Relaxed structures: Li3CuCl4

Films of Li3CuCl4 with (11-20) faces were cut to different thicknesses. Each has the bulk's composition, and bare surfaces. Indices refer to the conventional cell of the ordered crystal (R3m). On the cubic axes of the simpler crystal in which Li and Cu aren't told apart, (11-20) is of the type {110}. The in-plane lattice was held at the bulk's, and all atoms relaxed.

Li3CuCl4 (R3m), relaxed in HSE06:
{"group": "R3m", "cell": {"a": 3.872, "c": 37.792}, "sites": [["Cl", "3a", 0, 0, 0.0624], ["Cl", "3a", 0, 0, 0.312], ["Cl", "3a", 0, 0, 0.5616], ["Cl", "3a", 0, 0, 0.8119], ["Cu", "3a", 0, 0, 0.7496], ["Li", "3a", 0, 0, 0.2492], ["Li", "3a", 0, 0, 0.4987], ["Li", "3a", 0, 0, 0.9994]]}

Li3CuCl4 (R3m), relaxed in r2SCAN+D3(BJ):
{"group": "R3m", "cell": {"a": 3.815, "c": 37.204}, "sites": [["Cl", "3a", 0, 0, 0.0629], ["Cl", "3a", 0, 0, 0.3124], ["Cl", "3a", 0, 0, 0.5614], ["Cl", "3a", 0, 0, 0.8114], ["Cu", "3a", 0, 0, 0.7491], ["Li", "3a", 0, 0, 0.2493], ["Li", "3a", 0, 0, 0.4983], ["Li", "3a", 0, 0, 0.9999]]}

The (11-20) surface of Li3CuCl4 (R3m), 3.8 Å film, relaxed in HSE06:
16
Lattice="12.7865 -0.0055 0 -1.1705 6.6058 0 0 0 14.9079" pbc="T T F"
Cl 1.239 3.015 6.275
Cl 10.939 5.731 6.306
Cl 4.984 1.645 6.531
Cl 8.559 0.529 6.567
Li 8.857 5.481 7.028
Li 5.29 6.566 6.984
Li 0.158 1.023 7.435
Cu 2.75 4.029 7.362
Cu 3.335 0.726 7.546
Li -0.427 4.326 7.473
Li 9.443 2.178 7.879
Li 5.875 3.263 7.924
Cl 7.974 3.832 8.341
Cl 4.399 4.948 8.377
Cl 11.524 2.428 8.601
Cl 0.654 6.318 8.633

The (11-20) surface of Li3CuCl4 (R3m), 3.8 Å film, relaxed in PBEsol:
16
Lattice="12.6271 0.0001 0 -1.1531 6.5076 0 0 0 14.9079" pbc="T T F"
Cl 1.263 3.046 6.239
Cl 10.829 5.737 6.309
Cl 4.894 1.553 6.416
Cl 8.407 0.5 6.576
Li 8.754 5.38 7.023
Li 5.17 6.349 6.978
Li 0.206 1.1 7.428
Cu 2.733 3.958 7.402
Cu 3.31 0.705 7.506
Li -0.371 4.354 7.48
Li 9.331 2.126 7.884
Li 5.747 3.096 7.93
Cl 7.83 3.754 8.332
Cl 4.318 4.807 8.492
Cl 11.405 2.483 8.599
Cl 0.686 6.299 8.669

The (11-20) surface of Li3CuCl4 (R3m), 3.8 Å film, relaxed in r2SCAN:
16
Lattice="12.7073 -0.0031 0 -1.162 6.5581 0 0 0 14.9079" pbc="T T F"
Cl 1.261 3.022 6.249
Cl 10.894 5.722 6.293
Cl 4.929 1.622 6.477
Cl 8.485 0.528 6.563
Li 5.22 6.453 6.926
Li 8.802 5.429 6.998
Li 0.188 1.052 7.427
Cu 2.739 3.998 7.382
Cu 3.32 0.719 7.526
Li -0.393 4.331 7.481
Li 9.383 2.15 7.91
Li 5.801 3.174 7.982
Cl 7.904 3.807 8.344
Cl 4.348 4.901 8.431
Cl 11.475 2.443 8.615
Cl 0.68 6.301 8.659

The (11-20) surface of Li3CuCl4 (R3m), 3.8 Å film, relaxed in r2SCAN+D3(BJ):
16
Lattice="12.5964 -0.0049 0 -1.1528 6.5063 0 0 0 14.9079" pbc="T T F"
Cl 1.254 2.988 6.241
Cl 10.809 5.659 6.271
Cl 8.413 0.531 6.537
Cl 4.883 1.632 6.452
Li 5.163 6.4 6.909
Li 8.725 5.377 6.991
Li 0.189 1.032 7.419
Cu 2.706 3.98 7.395
Cu 3.282 0.727 7.513
Li -0.387 4.285 7.488
Li 9.301 2.123 7.917
Li 5.74 3.147 7.999
Cl 7.837 3.784 8.371
Cl 4.307 4.885 8.456
Cl 11.385 2.405 8.637
Cl 0.678 6.241 8.667

The (11-20) surface of Li3CuCl4 (R3m), 5.7 Å film, relaxed in HSE06:
24
Lattice="12.7865 -0.0055 0 -1.1705 6.6058 0 0 0 16.8157" pbc="T T F"
Cl 5.183 2.065 6.448
Cl 1.693 3.657 6.351
Cl 8.625 0.345 6.468
Cl 10.979 5.286 6.466
Li 6.375 0.146 6.695
Li -0.556 3.43 6.717
Li 8.739 5.102 6.713
Cu 3.006 1.959 7.067
Cl 2.311 0.236 8.408
Li 9.213 1.55 8.408
Cl 11.581 1.967 8.408
Li 5.74 3.243 8.408
Cl 8.076 3.642 8.408
Cu 2.331 4.431 8.408
Cl 4.55 5.303 8.408
Li 11.57 6.489 8.408
Cu 3.006 1.959 9.748
Li 6.375 0.146 10.12
Li -0.556 3.43 10.099
Li 8.739 5.102 10.102
Cl 8.625 0.345 10.348
Cl 10.979 5.286 10.35
Cl 5.183 2.065 10.368
Cl 1.693 3.657 10.465

The (11-20) surface of Li3CuCl4 (R3m), 5.7 Å film, relaxed in PBEsol:
24
Lattice="12.6271 0.0001 0 -1.1531 6.5076 0 0 0 16.8157" pbc="T T F"
Cl 1.728 3.66 6.337
Cl 5.078 2.062 6.415
Cl 8.504 0.353 6.461
Cl 10.866 5.211 6.467
Li 6.256 0.138 6.681
Li -0.512 3.358 6.729
Li 8.628 5.012 6.715
Cu 2.969 1.996 7.155
Cl 2.346 0.23 8.408
Li 9.088 1.512 8.408
Cl 11.451 1.918 8.408
Li 5.609 3.18 8.408
Cl 7.945 3.579 8.408
Cu 2.312 4.248 8.408
Cl 4.448 5.235 8.408
Li 11.469 6.373 8.408
Cu 2.969 1.996 9.661
Li 6.256 0.138 10.135
Li -0.512 3.358 10.087
Li 8.628 5.012 10.1
Cl 10.866 5.211 10.348
Cl 8.504 0.353 10.354
Cl 5.078 2.062 10.4
Cl 1.728 3.66 10.478

The (11-20) surface of Li3CuCl4 (R3m), 5.7 Å film, relaxed in r2SCAN:
24
Lattice="12.7073 -0.0031 0 -1.162 6.5581 0 0 0 16.8157" pbc="T T F"
Cl 1.73 3.683 6.311
Cl 5.115 2.064 6.432
Cl 8.564 0.352 6.462
Cl 10.927 5.259 6.458
Li 6.304 0.135 6.675
Li -0.524 3.399 6.696
Li 8.68 5.049 6.695
Cu 2.968 1.997 7.149
Cl 2.334 0.215 8.408
Li 9.163 1.53 8.408
Cl 11.539 1.958 8.408
Li 5.678 3.215 8.408
Cl 8.017 3.611 8.408
Cu 2.314 4.253 8.408
Cl 4.489 5.268 8.408
Li 11.522 6.433 8.408
Cu 2.968 1.997 9.667
Li 6.304 0.135 10.141
Li -0.524 3.399 10.119
Li 8.68 5.049 10.121
Cl 8.564 0.352 10.354
Cl 5.115 2.064 10.384
Cl 10.927 5.259 10.358
Cl 1.73 3.683 10.505

The (11-20) surface of Li3CuCl4 (R3m), 5.7 Å film, relaxed in r2SCAN+D3(BJ):
24
Lattice="12.5964 -0.0049 0 -1.1528 6.5063 0 0 0 16.8157" pbc="T T F"
Cl 1.721 3.669 6.3
Cl 5.074 2.054 6.423
Cl 10.838 5.227 6.447
Cl 8.496 0.362 6.452
Li 6.245 0.122 6.666
Li -0.521 3.364 6.688
Li 8.599 5 6.686
Cu 2.93 1.976 7.152
Cl 2.319 0.192 8.408
Li 9.082 1.511 8.408
Cl 11.444 1.942 8.408
Li 5.626 3.177 8.408
Cl 7.949 3.584 8.408
Cu 2.273 4.228 8.408
Cl 4.457 5.227 8.408
Li 11.416 6.37 8.408
Cu 2.93 1.976 9.664
Li 6.245 0.122 10.15
Li -0.521 3.364 10.127
Li 8.599 5 10.13
Cl 8.496 0.362 10.364
Cl 5.074 2.054 10.393
Cl 10.838 5.227 10.369
Cl 1.721 3.669 10.516

The (11-20) surface of Li3CuCl4 (R3m), 7.6 Å film, relaxed in HSE06:
32
Lattice="12.7865 -0.0055 0 -1.1705 6.6058 0 0 0 18.7236" pbc="T T F"
Cl 8.638 0.358 6.424
Cl 5.17 2.055 6.425
Cl 1.697 3.654 6.367
Cl 10.979 5.287 6.422
Li 6.398 0.172 6.725
Li -0.532 3.465 6.79
Li 8.748 5.126 6.755
Cu 3.006 1.957 7.059
Li 9.234 1.585 8.308
Li 5.743 3.259 8.322
Cu 2.315 4.751 8.297
Li 11.563 6.517 8.296
Cl 2.303 0.28 8.433
Cl 11.581 1.978 8.433
Cl 8.077 3.657 8.424
Cl 4.593 5.327 8.421
Cl 8.663 0.354 10.299
Cl 5.178 2.024 10.303
Cl 1.718 3.582 10.291
Cl 10.996 5.281 10.291
Cu 2.9 1.448 10.426
Li 12.148 3.214 10.427
Li 8.648 4.888 10.415
Li 5.158 6.562 10.402
Cu 2.421 5.26 11.664
Li 0.053 0.162 11.934
Li 9.333 1.823 11.969
Li 5.813 3.475 11.999
Cl 11.564 1.984 12.302
Cl 8.052 3.661 12.3
Cl 4.585 5.358 12.299
Cl 2.282 0.351 12.357

The (11-20) surface of Li3CuCl4 (R3m), 7.6 Å film, relaxed in PBEsol:
32
Lattice="12.6271 0.0001 0 -1.1531 6.5076 0 0 0 18.7236" pbc="T T F"
Cl 8.495 0.385 6.411
Cl 10.849 5.232 6.397
Cl 5.023 2.072 6.469
Cl 1.74 3.65 6.454
Li 6.255 0.191 6.694
Li 8.624 5.058 6.737
Li -0.49 3.437 6.841
Cu 2.949 2.012 7.325
Li 9.108 1.563 8.307
Li 5.665 3.232 8.337
Li 11.42 6.417 8.287
Cl 2.305 0.172 8.381
Cl 7.978 3.622 8.433
Cl 4.531 5.278 8.43
Cl 11.442 1.955 8.457
Cu 2.4 4.463 8.462
Cl 8.554 0.369 10.291
Cu 2.976 1.209 10.261
Cl 5.107 2.024 10.294
Cl 1.729 3.426 10.343
Cl 10.865 5.208 10.266
Li 11.997 3.164 10.437
Li 8.531 4.816 10.417
Li 5.088 6.486 10.387
Cu 2.373 5.265 11.399
Li 0.087 0.184 11.883
Li 9.201 1.804 11.986
Li 5.678 3.444 12.03
Cl 2.317 0.396 12.27
Cl 11.425 1.978 12.326
Cl 7.918 3.638 12.313
Cl 4.446 5.326 12.255

The (11-20) surface of Li3CuCl4 (R3m), 7.6 Å film, relaxed in r2SCAN:
32
Lattice="12.7073 -0.0031 0 -1.162 6.5581 0 0 0 18.7236" pbc="T T F"
Cl 1.724 3.693 6.335
Cl 8.557 0.382 6.414
Cl 10.912 5.271 6.408
Cl 5.077 2.083 6.457
Li 6.304 0.184 6.682
Li 8.675 5.091 6.724
Li -0.508 3.449 6.769
Cu 2.938 2.037 7.217
Li 9.183 1.581 8.306
Li 5.708 3.254 8.341
Li 11.507 6.469 8.299
Cl 2.322 0.227 8.389
Cl 11.533 1.977 8.429
Cl 8.035 3.647 8.431
Cu 2.391 4.44 8.367
Cl 4.549 5.305 8.418
Cl 8.616 0.368 10.292
Cl 5.13 2.026 10.305
Cl 1.741 3.506 10.335
Cl 10.952 5.256 10.294
Cu 2.972 1.161 10.356
Li 12.088 3.19 10.425
Li 8.602 4.86 10.417
Li 5.127 6.533 10.382
Cu 2.357 5.316 11.507
Li 0.073 0.17 11.955
Li 9.256 1.812 12
Li 5.723 3.463 12.041
Cl 11.493 1.992 12.315
Cl 7.976 3.661 12.31
Cl 4.496 5.362 12.267
Cl 2.305 0.414 12.388

The (11-20) surface of Li3CuCl4 (R3m), 7.6 Å film, relaxed in r2SCAN+D3(BJ):
32
Lattice="12.5964 -0.0049 0 -1.1528 6.5063 0 0 0 18.7236" pbc="T T F"
Cl 1.716 3.672 6.329
Cl 8.487 0.389 6.407
Cl 10.823 5.238 6.399
Cl 5.039 2.074 6.454
Li 6.244 0.17 6.681
Li 8.595 5.042 6.72
Li -0.505 3.416 6.767
Cu 2.908 2.017 7.232
Li 9.102 1.562 8.308
Li 5.661 3.222 8.345
Li 11.398 6.409 8.301
Cl 2.299 0.208 8.395
Cl 11.435 1.962 8.435
Cl 7.97 3.62 8.438
Cu 2.349 4.423 8.37
Cl 4.515 5.265 8.426
Cl 8.546 0.367 10.286
Cl 5.091 2.011 10.298
Cl 1.723 3.461 10.329
Cl 10.859 5.215 10.289
Cu 2.926 1.17 10.354
Li 11.974 3.155 10.423
Li 8.525 4.815 10.416
Li 5.084 6.475 10.379
Cu 2.332 5.27 11.491
Li 0.072 0.162 11.957
Li 9.171 1.788 12.003
Li 5.667 3.423 12.043
Cl 11.399 1.985 12.324
Cl 7.911 3.642 12.317
Cl 4.463 5.327 12.27
Cl 2.292 0.419 12.395

The (11-20) surface of Li3CuCl4 (R3m), 9.5 Å film, relaxed in HSE06:
40
Lattice="12.7865 -0.0055 0 -1.1705 6.6058 0 0 0 20.6315" pbc="T T F"
Cl 8.64 0.375 6.422
Cl 5.175 2.074 6.427
Cl 1.698 3.663 6.355
Cl 10.994 5.312 6.428
Li 6.399 0.185 6.695
Li -0.535 3.471 6.741
Li 8.759 5.146 6.716
Cu 3.009 1.977 7.065
Li 9.23 1.588 8.326
Li 5.752 3.271 8.332
Cu 2.304 4.75 8.288
Li 11.578 6.524 8.329
Cl 2.313 0.29 8.423
Cl 11.578 1.982 8.382
Cl 8.086 3.668 8.378
Cl 4.587 5.329 8.381
Cl 8.665 0.367 10.316
Cu 2.908 1.608 10.316
Cl 5.213 2.045 10.316
Li 12.14 3.222 10.316
Cl 1.707 3.647 10.316
Li 8.665 4.904 10.316
Cl 11.004 5.303 10.316
Li 5.152 6.561 10.316
Cl 2.313 0.29 12.208
Cl 11.578 1.982 12.25
Li 9.23 1.588 12.305
Li 5.752 3.271 12.299
Cl 8.086 3.668 12.254
Cu 2.304 4.75 12.343
Cl 4.587 5.329 12.25
Li 11.578 6.524 12.302
Cu 3.009 1.977 13.566
Li 6.399 0.185 13.936
Li -0.535 3.471 13.891
Li 8.759 5.146 13.915
Cl 8.64 0.375 14.209
Cl 5.175 2.074 14.205
Cl 10.994 5.312 14.203
Cl 1.698 3.663 14.276

The (11-20) surface of Li3CuCl4 (R3m), 9.5 Å film, relaxed in PBEsol:
40
Lattice="12.6271 0.0001 0 -1.1531 6.5076 0 0 0 20.6315" pbc="T T F"
Cl 8.487 0.396 6.417
Cl 1.728 3.6 6.39
Cl 10.89 5.268 6.434
Cl 5 2.082 6.494
Li 6.244 0.207 6.692
Li 8.656 5.094 6.713
Li -0.504 3.42 6.776
Cu 2.933 2.023 7.408
Li 9.1 1.561 8.326
Li 5.672 3.252 8.344
Cu 2.358 4.483 8.334
Cl 11.439 1.935 8.392
Cl 7.989 3.634 8.38
Cl 4.505 5.276 8.412
Li -1.133 6.42 8.352
Cl 2.361 0.208 8.528
Cl 8.551 0.381 10.316
Cu 2.912 1.647 10.316
Cl 5.156 2.062 10.316
Li 11.957 3.151 10.316
Cl 1.682 3.584 10.316
Li 8.558 4.84 10.316
Cl 10.877 5.222 10.316
Li 5.077 6.497 10.316
Cl 2.361 0.208 12.104
Cl 11.439 1.935 12.24
Cl 4.505 5.276 12.219
Li 9.1 1.561 12.306
Li 5.672 3.252 12.287
Cl 7.989 3.634 12.251
Cu 2.358 4.483 12.297
Li -1.133 6.42 12.28
Cu 2.933 2.023 13.224
Li 6.244 0.207 13.94
Li -0.504 3.42 13.855
Li 8.656 5.094 13.918
Cl 5 2.082 14.137
Cl 8.487 0.396 14.215
Cl 1.728 3.6 14.241
Cl 10.89 5.268 14.198

The (11-20) surface of Li3CuCl4 (R3m), 9.5 Å film, relaxed in r2SCAN:
40
Lattice="12.7073 -0.0031 0 -1.162 6.5581 0 0 0 20.6315" pbc="T T F"
Cl 1.722 3.643 6.33
Cl 8.551 0.393 6.412
Cl 10.946 5.3 6.418
Cl 5.057 2.09 6.479
Li 6.295 0.199 6.669
Li -0.519 3.442 6.72
Li 8.703 5.122 6.686
Cu 2.934 2.034 7.32
Li 9.171 1.58 8.32
Li 5.723 3.275 8.339
Cu 2.367 4.503 8.305
Li 11.551 6.472 8.338
Cl 11.523 1.964 8.375
Cl 8.047 3.662 8.375
Cl 4.542 5.311 8.402
Cl 2.353 0.223 8.487
Cl 8.613 0.387 10.316
Cu 2.917 1.629 10.316
Cl 5.188 2.07 10.316
Li 12.031 3.187 10.316
Cl 1.683 3.609 10.316
Li 8.614 4.884 10.316
Cl 10.943 5.27 10.316
Li 5.115 6.546 10.316
Cl 2.353 0.223 12.144
Cl 4.542 5.311 12.23
Li 9.171 1.58 12.312
Cl 11.523 1.964 12.256
Li 5.723 3.275 12.292
Cl 8.047 3.662 12.256
Cu 2.367 4.503 12.326
Li 11.551 6.472 12.294
Cu 2.934 2.034 13.311
Li -0.519 3.442 13.911
Li 8.703 5.122 13.945
Li 6.295 0.199 13.962
Cl 8.551 0.393 14.219
Cl 5.057 2.09 14.153
Cl 10.946 5.3 14.213
Cl 1.722 3.643 14.301

The (11-20) surface of Li3CuCl4 (R3m), 9.5 Å film, relaxed in r2SCAN+D3(BJ):
40
Lattice="12.5964 -0.0049 0 -1.1528 6.5063 0 0 0 20.6315" pbc="T T F"
Cl 1.716 3.625 6.323
Cl 8.482 0.402 6.413
Cl 10.857 5.269 6.418
Cl 5.019 2.079 6.482
Li 6.236 0.183 6.675
Li -0.513 3.41 6.723
Li 8.624 5.074 6.691
Cu 2.903 2.016 7.338
Li 9.09 1.564 8.328
Li 5.673 3.241 8.35
Cu 2.33 4.471 8.313
Li 11.441 6.414 8.346
Cl 11.425 1.95 8.384
Cl 7.98 3.636 8.387
Cl 4.507 5.267 8.415
Cl 2.329 0.207 8.496
Cl 8.542 0.389 10.316
Cu 2.889 1.609 10.316
Cl 5.149 2.051 10.316
Li 11.917 3.16 10.316
Cl 1.657 3.576 10.316
Li 8.534 4.846 10.316
Cl 10.845 5.232 10.316
Li 5.074 6.489 10.316
Cl 2.329 0.207 12.135
Cl 11.425 1.95 12.247
Cl 7.98 3.636 12.245
Cl 4.507 5.267 12.217
Li 9.09 1.564 12.303
Li 5.673 3.241 12.282
Cu 2.33 4.471 12.318
Li 11.441 6.414 12.285
Cu 2.903 2.016 13.294
Li -0.513 3.41 13.909
Li 8.624 5.074 13.941
Li 6.236 0.183 13.957
Cl 5.019 2.079 14.149
Cl 8.482 0.402 14.218
Cl 10.857 5.269 14.214
Cl 1.716 3.625 14.309
